Relaxed structures from a DFT study of interstitial Si in Ge (Fd-3m); neutral

They can include metastable forms, forms that only their symmetry keeps from distorting, and reference structures, such as a clean host or a free molecule. Many lattices were held, and may come from another functional.

A supercell with the defect (64 Ge and 1 Si atoms), relaxed in r2SCAN:
65
Lattice="0 0 11.3609 0 -11.3609 0 11.3609 0 0" pbc="T T T"
Ge 6.391 -10.649 0.705
Ge 3.564 -7.783 0.75
Ge 0.71 -4.969 0.705
Ge 6.403 -4.98 0.694
Ge 9.205 -2.142 0.75
Ge 9.184 -7.763 0.779
Ge 3.639 -2.217 0.802
Ge 4.977 -9.237 2.138
Ge 2.122 -6.376 2.147
Ge 7.774 -6.352 2.149
Ge 10.659 -3.555 2.138
Ge 7.798 -0.7 2.147
Ge 10.626 -9.205 2.173
Ge 5.043 -3.619 2.168
Ge 2.202 -0.78 2.217
Ge 9.23 -10.659 3.562
Ge 3.563 -10.642 3.572
Ge 0.719 -7.809 3.562
Ge 6.379 -7.8 3.555
Ge 3.562 -4.984 3.568
Ge 9.222 -4.958 3.555
Ge 0.702 -2.14 3.571
Ge 6.407 -2.14 3.569
Ge 2.138 -9.224 4.98
Ge 7.811 -9.223 4.957
Ge 4.966 -6.402 4.991
Ge 10.646 -6.389 4.958
Ge 2.138 -3.548 4.965
Ge 7.824 -3.546 4.992
Ge 4.971 -0.716 4.966
Ge 10.645 -0.717 4.98
Ge 0.71 -10.65 6.38
Ge 6.386 -10.646 6.355
Ge 3.55 -7.809 6.407
Ge 9.222 -7.801 6.378
Ge 0.708 -4.964 6.355
Ge 6.39 -4.969 6.395
Ge 3.553 -2.131 6.387
Ge 9.231 -2.13 6.407
Ge 4.994 -9.232 7.795
Ge 10.644 -9.224 7.786
Ge 2.124 -6.356 7.781
Ge 7.808 -6.386 7.816
Ge 4.971 -3.551 7.815
Ge 10.654 -3.573 7.795
Ge 2.132 -0.709 7.797
Ge 7.775 -0.706 7.779
Ge 3.591 -10.681 9.217
Ge 9.162 -10.601 9.184
Ge 6.385 -7.807 9.227
Ge 0.659 -7.744 9.186
Ge 3.546 -4.971 9.223
Ge 9.23 -4.965 9.227
Ge 0.741 -2.168 9.216
Ge 6.391 -2.127 9.223
Ge 2.197 -9.096 10.545
Ge 10.516 -0.775 10.544
Ge 4.966 -6.388 10.642
Ge 7.811 -3.545 10.641
Ge 7.799 -9.192 10.675
Ge 10.614 -6.379 10.677
Ge 2.169 -3.559 10.682
Ge 4.981 -0.748 10.683
Si 11.228 -9.807 11.314
Ge 1.623 -0.203 11.286

A supercell with the defect (216 Ge and 1 Si atoms), relaxed in r2SCAN:
217
Lattice="0 0 17.0413 0 -17.0413 0 17.0413 0 0" pbc="T T T"
Ge 6.403 -16.34 0.71
Ge 12.058 -16.322 0.706
Ge 3.561 -13.468 0.748
Ge 9.228 -13.489 0.711
Ge 6.389 -10.651 0.709
Ge 0.7 -10.639 0.706
Ge 12.035 -10.616 0.704
Ge 3.554 -7.814 0.711
Ge 9.238 -7.818 0.707
Ge 14.909 -7.808 0.711
Ge 0.719 -4.983 0.709
Ge 6.445 -5.023 0.706
Ge 12.072 -4.969 0.709
Ge 9.234 -2.133 0.712
Ge 14.888 -2.142 0.748
Ge 14.836 -13.419 0.778
Ge 3.667 -2.246 0.8
Ge 4.979 -14.924 2.137
Ge 10.644 -14.904 2.138
Ge 2.115 -12.052 2.141
Ge 7.806 -12.07 2.132
Ge 4.97 -9.232 2.134
Ge 10.638 -9.217 2.137
Ge 16.324 -9.224 2.138
Ge 2.135 -6.396 2.139
Ge 7.839 -6.418 2.139
Ge 13.491 -6.384 2.132
Ge 16.345 -3.558 2.137
Ge 10.653 -3.55 2.134
Ge 7.816 -0.715 2.14
Ge 13.472 -0.695 2.141
Ge 16.283 -14.864 2.167
Ge 13.42 -12.002 2.153
Ge 5.071 -3.65 2.175
Ge 2.237 -0.816 2.236
Ge 3.581 -16.335 3.583
Ge 9.232 -16.331 3.556
Ge 14.907 -16.339 3.562
Ge 0.717 -13.487 3.561
Ge 6.39 -13.493 3.553
Ge 12.056 -13.48 3.559
Ge 9.228 -10.651 3.551
Ge 3.55 -10.648 3.557
Ge 14.899 -10.637 3.558
Ge 0.71 -7.812 3.556
Ge 6.397 -7.82 3.554
Ge 12.072 -7.806 3.551
Ge 3.567 -4.997 3.568
Ge 9.24 -4.976 3.554
Ge 14.914 -4.969 3.553
Ge 0.715 -2.16 3.583
Ge 6.417 -2.146 3.569
Ge 12.068 -2.13 3.557
Ge 2.134 -14.913 4.976
Ge 7.809 -14.911 4.976
Ge 13.486 -14.903 4.971
Ge 4.968 -12.072 4.974
Ge 10.638 -12.067 4.982
Ge 16.323 -12.066 4.97
Ge 2.128 -9.23 4.978
Ge 7.81 -9.235 4.978
Ge 13.488 -9.217 4.981
Ge 4.977 -6.409 4.988
Ge 10.656 -6.389 4.978
Ge 16.332 -6.388 4.976
Ge 2.143 -3.569 4.987
Ge 7.829 -3.556 4.988
Ge 13.493 -3.546 4.974
Ge 4.99 -0.721 4.988
Ge 10.65 -0.707 4.978
Ge 16.334 -0.714 4.976
Ge 0.712 -16.333 6.392
Ge 6.4 -16.337 6.397
Ge 12.072 -16.326 6.39
Ge 3.552 -13.493 6.394
Ge 9.224 -13.49 6.396
Ge 14.91 -13.49 6.391
Ge 0.705 -10.652 6.389
Ge 6.39 -10.655 6.393
Ge 12.067 -10.646 6.389
Ge 3.553 -7.822 6.401
Ge 9.233 -7.811 6.392
Ge 14.911 -7.803 6.396
Ge 0.717 -4.98 6.397
Ge 6.396 -4.975 6.395
Ge 12.076 -4.969 6.394
Ge 3.556 -2.135 6.398
Ge 9.242 -2.132 6.401
Ge 14.914 -2.132 6.395
Ge 4.972 -14.913 7.813
Ge 10.648 -14.908 7.809
Ge 16.33 -14.91 7.812
Ge 2.126 -12.07 7.809
Ge 7.806 -12.071 7.817
Ge 13.486 -12.066 7.807
Ge 4.971 -9.237 7.818
Ge 10.649 -9.228 7.814
Ge 16.329 -9.228 7.809
Ge 2.133 -6.392 7.813
Ge 7.813 -6.392 7.816
Ge 13.492 -6.385 7.817
Ge 4.974 -3.554 7.816
Ge 16.335 -3.552 7.812
Ge 10.658 -3.55 7.818
Ge 2.131 -0.71 7.814
Ge 7.811 -0.712 7.813
Ge 13.491 -0.706 7.81
Ge 3.552 -16.331 9.232
Ge 9.226 -16.331 9.218
Ge 14.91 -16.33 9.23
Ge 0.71 -13.49 9.23
Ge 6.389 -13.493 9.231
Ge 12.066 -13.486 9.224
Ge 3.548 -10.654 9.229
Ge 9.229 -10.65 9.231
Ge 14.906 -10.646 9.224
Ge 0.71 -7.807 9.218
Ge 6.392 -7.813 9.232
Ge 12.071 -7.809 9.231
Ge 3.553 -4.975 9.231
Ge 9.234 -4.971 9.232
Ge 14.914 -4.968 9.232
Ge 0.71 -2.131 9.232
Ge 6.395 -2.133 9.231
Ge 12.074 -2.127 9.23
Ge 7.814 -14.91 10.644
Ge 13.481 -14.907 10.642
Ge 4.965 -12.073 10.649
Ge 16.327 -12.061 10.642
Ge 2.13 -9.213 10.634
Ge 16.329 -6.395 10.644
Ge 2.129 -3.555 10.649
Ge 13.493 -3.545 10.649
Ge 4.974 -0.709 10.649
Ge 10.632 -0.71 10.633
Ge 2.134 -14.904 10.653
Ge 10.647 -12.068 10.651
Ge 7.809 -9.23 10.653
Ge 13.488 -9.228 10.651
Ge 4.972 -6.391 10.654
Ge 10.65 -6.389 10.652
Ge 7.811 -3.552 10.654
Ge 16.324 -0.713 10.652
Ge 12.039 -16.326 12.038
Ge 0.706 -10.621 12.039
Ge 0.708 -16.33 12.059
Ge 6.401 -16.331 12.061
Ge 3.551 -13.484 12.074
Ge 9.226 -13.488 12.067
Ge 14.902 -13.483 12.055
Ge 6.385 -10.653 12.065
Ge 12.069 -10.649 12.069
Ge 3.552 -7.812 12.068
Ge 9.231 -7.81 12.069
Ge 14.908 -7.807 12.068
Ge 0.709 -4.982 12.06
Ge 6.392 -4.972 12.071
Ge 12.072 -4.966 12.065
Ge 3.556 -2.136 12.062
Ge 9.232 -2.131 12.068
Ge 14.904 -2.131 12.073
Ge 4.989 -14.904 13.482
Ge 10.642 -14.906 13.486
Ge 16.321 -14.903 13.471
Ge 7.807 -12.064 13.488
Ge 13.485 -12.066 13.491
Ge 2.126 -12.02 13.454
Ge 4.973 -9.229 13.49
Ge 10.648 -9.228 13.49
Ge 16.327 -9.223 13.486
Ge 2.13 -6.392 13.489
Ge 7.811 -6.391 13.491
Ge 13.483 -6.388 13.488
Ge 4.972 -3.552 13.494
Ge 10.648 -3.553 13.489
Ge 16.323 -3.569 13.481
Ge 2.131 -0.712 13.475
Ge 7.811 -0.71 13.489
Ge 13.438 -0.706 13.452
Ge 3.585 -16.369 14.905
Ge 9.23 -16.331 14.907
Ge 14.828 -16.282 14.858
Ge 6.396 -13.488 14.907
Ge 12.053 -13.48 14.907
Ge 0.659 -13.409 14.859
Ge 3.549 -10.643 14.904
Ge 9.225 -10.646 14.904
Ge 14.899 -10.634 14.907
Ge 0.71 -7.81 14.908
Ge 6.397 -7.816 14.906
Ge 12.066 -7.806 14.905
Ge 3.562 -4.986 14.912
Ge 9.236 -4.977 14.906
Ge 14.907 -4.977 14.907
Ge 0.746 -2.167 14.904
Ge 6.406 -2.143 14.911
Ge 12.062 -2.13 14.904
Ge 2.185 -14.773 16.219
Ge 16.191 -0.766 16.219
Ge 7.811 -14.909 16.331
Ge 4.967 -12.068 16.327
Ge 10.636 -12.058 16.331
Ge 2.129 -9.226 16.331
Ge 7.81 -9.23 16.333
Ge 13.478 -9.217 16.332
Ge 4.983 -6.403 16.335
Ge 10.651 -6.39 16.333
Ge 16.329 -6.391 16.33
Ge 7.823 -3.562 16.334
Ge 13.488 -3.547 16.326
Ge 10.646 -0.709 16.331
Ge 13.468 -14.867 16.356
Ge 16.285 -12.05 16.357
Ge 2.175 -3.57 16.365
Ge 4.991 -0.755 16.365
Si 16.921 -15.502 17.005
Ge 1.629 -0.211 16.992

A supercell with the defect (64 Ge and 1 Si atoms), relaxed in HSE06 with r2SCAN's correction to the forces for the k-mesh:
65
Lattice="0 0 11.3504 0 -11.3504 0 11.3504 0 0" pbc="T T T"
Ge 6.385 -10.641 0.707
Ge 0.711 -4.966 0.707
Ge 6.394 -4.976 0.697
Ge 3.566 -7.777 0.753
Ge 9.173 -7.755 0.789
Ge 3.628 -2.208 0.807
Ge 9.196 -2.148 0.752
Ge 4.973 -9.229 2.143
Ge 2.12 -6.369 2.148
Ge 10.647 -3.554 2.142
Ge 7.789 -0.701 2.148
Ge 10.624 -9.205 2.16
Ge 7.761 -6.343 2.155
Ge 5.033 -3.613 2.168
Ge 2.187 -0.77 2.215
Ge 9.226 -10.651 3.554
Ge 3.557 -10.632 3.572
Ge 0.718 -7.807 3.554
Ge 6.374 -7.795 3.558
Ge 3.558 -4.979 3.567
Ge 9.213 -4.956 3.557
Ge 0.7 -2.14 3.571
Ge 6.399 -2.139 3.568
Ge 2.133 -9.213 4.979
Ge 7.808 -9.217 4.954
Ge 4.96 -6.394 4.991
Ge 10.636 -6.389 4.954
Ge 2.134 -3.545 4.966
Ge 7.813 -3.542 4.991
Ge 4.963 -0.716 4.966
Ge 10.632 -0.715 4.979
Ge 6.384 -10.639 6.349
Ge 0.708 -4.965 6.349
Ge 0.71 -10.641 6.377
Ge 3.546 -7.801 6.404
Ge 9.217 -7.799 6.375
Ge 6.385 -4.966 6.393
Ge 3.548 -2.129 6.386
Ge 9.22 -2.128 6.404
Ge 4.994 -9.221 7.786
Ge 10.635 -9.217 7.788
Ge 7.802 -6.382 7.812
Ge 2.122 -6.349 7.782
Ge 10.64 -3.575 7.786
Ge 4.964 -3.546 7.812
Ge 2.126 -0.706 7.798
Ge 7.767 -0.705 7.781
Ge 3.593 -10.666 9.203
Ge 9.158 -10.595 9.185
Ge 6.384 -7.802 9.222
Ge 0.662 -7.741 9.186
Ge 3.543 -4.963 9.221
Ge 9.222 -4.965 9.222
Ge 0.735 -2.174 9.203
Ge 6.382 -2.125 9.221
Ge 2.205 -9.091 10.544
Ge 10.51 -0.786 10.543
Ge 4.962 -6.382 10.635
Ge 7.801 -3.544 10.635
Ge 7.795 -9.184 10.675
Ge 10.603 -6.376 10.675
Ge 2.162 -3.549 10.677
Ge 4.968 -0.742 10.678
Si 11.196 -9.778 11.267
Ge 1.623 -0.205 11.262

A supercell with the defect (64 Ge and 1 Si atoms), relaxed in PBEsol with r2SCAN's correction to the forces for the k-mesh:
65
Lattice="0 0 11.4023 0 -11.4023 0 11.4023 0 0" pbc="T T T"
Ge 6.411 -10.689 0.706
Ge 0.712 -4.985 0.705
Ge 6.423 -4.999 0.697
Ge 3.6 -7.807 0.769
Ge 9.231 -7.808 0.816
Ge 3.628 -2.203 0.829
Ge 9.233 -2.174 0.769
Ge 10.728 -9.301 2.146
Ge 5.005 -9.272 2.164
Ge 2.128 -6.395 2.155
Ge 7.798 -6.373 2.168
Ge 5.053 -3.626 2.181
Ge 10.698 -3.579 2.163
Ge 2.157 -0.732 2.205
Ge 7.821 -0.702 2.155
Ge 3.567 -10.678 3.586
Ge 9.276 -10.701 3.561
Ge 0.723 -7.849 3.562
Ge 6.408 -7.829 3.583
Ge 3.573 -5.003 3.583
Ge 9.254 -4.982 3.582
Ge 0.703 -2.143 3.586
Ge 6.429 -2.147 3.583
Ge 7.855 -9.259 4.974
Ge 2.145 -9.248 5.006
Ge 4.978 -6.422 5.017
Ge 10.682 -6.429 4.975
Ge 2.148 -3.555 4.987
Ge 7.848 -3.553 5.017
Ge 4.979 -0.723 4.986
Ge 10.675 -0.721 5.005
Ge 0.712 -10.689 6.401
Ge 6.419 -10.692 6.367
Ge 3.564 -7.835 6.443
Ge 9.264 -7.839 6.412
Ge 0.715 -4.995 6.368
Ge 6.413 -4.988 6.419
Ge 3.566 -2.141 6.422
Ge 9.262 -2.139 6.441
Ge 5.031 -9.262 7.819
Ge 10.689 -9.265 7.831
Ge 2.132 -6.375 7.827
Ge 7.836 -6.411 7.843
Ge 10.687 -3.605 7.819
Ge 2.134 -0.708 7.832
Ge 7.799 -0.709 7.824
Ge 4.99 -3.565 7.853
Ge 3.617 -10.712 9.235
Ge 9.199 -10.642 9.237
Ge 0.662 -7.776 9.241
Ge 0.733 -2.19 9.236
Ge 6.416 -7.834 9.265
Ge 3.557 -4.981 9.268
Ge 9.26 -4.991 9.265
Ge 6.406 -2.132 9.269
Ge 2.232 -9.129 10.606
Ge 10.552 -0.805 10.606
Ge 7.832 -9.216 10.732
Ge 4.983 -6.409 10.686
Ge 10.639 -6.407 10.735
Ge 2.174 -3.553 10.731
Ge 7.834 -3.559 10.686
Ge 4.979 -0.748 10.732
Si 11.215 -9.789 11.241
Ge 1.623 -0.2 11.259
